Relaxed structures: MnFeCo3Ni3

In MnFeCo3Ni3, a fraction x of the Ni atoms was replaced by Pd. Every composition used one cell of 8 atoms with 3 of these sites, and the atoms and the lattice relaxed.

MnFeCo3NiPd2 (C2/m), spin-polarized, relaxed in r2SCAN:
{"group": "C2/m", "cell": {"a": 7.183, "b": 7.473, "c": 5.181, "beta": 133.74}, "sites": [["Co", "2d", 0, 0.5, 0.5], ["Co", "4f", 0.25, 0.25, 0.5], ["Fe", "2b", 0, 0.5, 0], ["Mn", "2a", 0, 0, 0], ["Ni", "2c", 0, 0, 0.5], ["Pd", "4e", 0.25, 0.25, 0]]}

MnFeCo3Pd3 (C2/m), spin-polarized, relaxed in r2SCAN:
{"group": "C2/m", "cell": {"a": 7.132, "b": 7.708, "c": 5.242, "beta": 132.61}, "sites": [["Co", "2d", 0, 0.5, 0.5], ["Co", "4f", 0.25, 0.25, 0.5], ["Fe", "2b", 0, 0.5, 0], ["Mn", "2a", 0, 0, 0], ["Pd", "2c", 0, 0, 0.5], ["Pd", "4e", 0.25, 0.25, 0]]}
